Relaxed structures: Y2PdGa

One point defect at a time was put into Y2PdGa: Y vacancy (next to 4 Ga and 3 Pd); Pd vacancy. The perfect cell has 32 atoms. Its lattice was held, and the atoms relaxed.

A neutral Y vacancy (next to 4 Ga and 3 Pd) in Y2PdGa (P21/m), 32-atom cell, relaxed in r2SCAN:
31
Lattice="-3.1759 -4.4898 -6.9232 3.1759 -4.4898 6.9232 -8.6658 0 6.9807" pbc="T T T"
Y -3.224 -5.612 -3.89
Pd -4.499 -5.612 -1.266
Y -1.558 -1.122 -0.54
Y -7.389 -5.612 -0.341
Y -1.517 -5.612 -0.33
Y -4.375 -3.254 0.491
Pd -1.483 -7.906 1.478
Pd -1.483 -3.319 1.478
Pd -7.353 -3.396 1.584
Ga -3.051 -5.612 2.099
Ga -8.981 -5.612 2.245
Ga -3.001 -1.122 2.162
Y -5.912 -5.612 3.004
Y -5.996 -1.122 3.043
Ga 0.305 -6.966 3.447
Ga 0.305 -4.258 3.447
Y -2.671 -7.814 4.103
Y -2.671 -3.41 4.103
Y -8.544 -3.465 4.25
Ga -5.584 -7.867 5.059
Ga -5.584 -3.357 5.059
Pd -1.178 -5.612 5.275
Pd -7.23 -1.122 5.626
Pd -7.136 -5.612 5.689
Y -4.297 -5.612 6.666
Y -1.199 -3.48 7.415
Y -7.233 -7.851 7.648
Y -7.233 -3.374 7.648
Pd -4.177 -3.339 8.508
Ga -6.084 -5.612 9.419
Y -5.368 -3.27 11.173

A neutral Y vacancy (next to 4 Ga and 3 Pd) in Y2PdGa (P21/m), 32-atom cell, relaxed in PBEsol:
31
Lattice="-3.1716 -4.4669 -6.7822 3.1716 -4.4669 6.7822 -8.565 0 6.7976" pbc="T T T"
Y -3.183 -5.584 -3.804
Pd -4.46 -5.584 -1.227
Y -1.548 -1.117 -0.563
Y -7.354 -5.584 -0.4
Y -1.524 -5.584 -0.341
Y -4.307 -3.254 0.483
Pd -1.458 -7.855 1.469
Pd -7.299 -3.373 1.494
Pd -1.458 -3.312 1.469
Ga -8.88 -5.584 2.137
Ga -2.946 -1.117 2.116
Ga -2.86 -5.584 2.211
Y -5.824 -5.584 2.86
Y -5.94 -1.117 2.891
Ga 0.3 -6.967 3.443
Ga 0.3 -4.2 3.443
Y -2.634 -7.846 4.076
Y -8.479 -3.448 4.112
Y -2.634 -3.321 4.076
Ga -5.556 -7.829 4.875
Ga -5.556 -3.338 4.875
Pd -1.209 -5.584 5.184
Pd -7.068 -5.584 5.502
Pd -7.165 -1.117 5.453
Y -4.227 -5.584 6.431
Y -1.135 -3.446 7.265
Y -7.165 -7.801 7.451
Y -7.165 -3.366 7.451
Pd -4.127 -3.327 8.276
Ga -5.937 -5.584 9.14
Y -5.308 -3.253 10.894

A neutral Pd vacancy in Y2PdGa (P21/m), 32-atom cell, relaxed in r2SCAN:
31
Lattice="-3.1759 -4.4898 -6.9232 3.1759 -4.4898 6.9232 -8.6658 0 6.9807" pbc="T T T"
Y -3.241 -5.612 -4.086
Ga -2.855 -3.41 -2.099
Pd -4.415 -5.612 -1.432
Y -7.379 -5.612 -0.463
Y -1.456 -5.612 -0.478
Y -1.514 -1.122 -0.546
Y -4.395 -3.405 0.52
Pd -1.51 -7.86 1.417
Pd -7.399 -3.358 1.437
Pd -1.51 -3.364 1.417
Ga -3.071 -1.122 2.034
Ga -8.963 -5.612 2.121
Ga -3.035 -5.612 2.166
Y -5.962 -5.612 2.922
Y -5.992 -1.122 2.887
Y -0.088 -5.612 2.956
Y -2.699 -7.917 4.048
Y -2.699 -3.307 4.048
Y -8.594 -3.37 4.112
Ga 0.321 -3.324 4.824
Ga -5.61 -7.878 4.907
Ga -5.61 -3.346 4.907
Pd -7.169 -5.612 5.563
Pd -7.161 -1.122 5.571
Y -4.331 -5.612 6.477
Y -1.219 -3.33 7.444
Y -7.203 -7.853 7.507
Y -7.203 -3.372 7.507
Pd -4.223 -3.376 8.36
Ga -5.829 -5.612 9.07
Y -5.419 -3.364 11.035

A neutral Pd vacancy in Y2PdGa (P21/m), 32-atom cell, relaxed in PBEsol:
31
Lattice="-3.1716 -4.4669 -6.7822 3.1716 -4.4669 6.7822 -8.565 0 6.7976" pbc="T T T"
Y -3.234 -5.584 -4.02
Ga -2.828 -3.396 -2.072
Pd -4.367 -5.584 -1.405
Y -1.489 -1.117 -0.555
Y -7.299 -5.584 -0.515
Y -1.433 -5.584 -0.49
Y -4.368 -3.368 0.51
Pd -1.506 -7.82 1.377
Pd -7.341 -3.338 1.364
Pd -1.506 -3.347 1.377
Ga -8.88 -5.584 2.039
Ga -3.037 -1.117 2.016
Ga -3.008 -5.584 2.111
Y -5.907 -5.584 2.811
Y -5.938 -1.117 2.795
Y -0.083 -5.584 2.891
Y -2.648 -7.855 3.976
Y -8.497 -3.354 4.002
Y -2.648 -3.312 3.976
Ga 0.343 -3.305 4.71
Ga -5.545 -7.837 4.773
Ga -5.545 -3.33 4.773
Pd -7.074 -5.584 5.421
Pd -7.073 -1.117 5.439
Y -4.246 -5.584 6.282
Y -7.128 -7.807 7.343
Y -7.128 -3.361 7.343
Y -1.196 -3.332 7.293
Pd -4.17 -3.362 8.146
Ga -5.744 -5.584 8.856
Y -5.325 -3.346 10.784
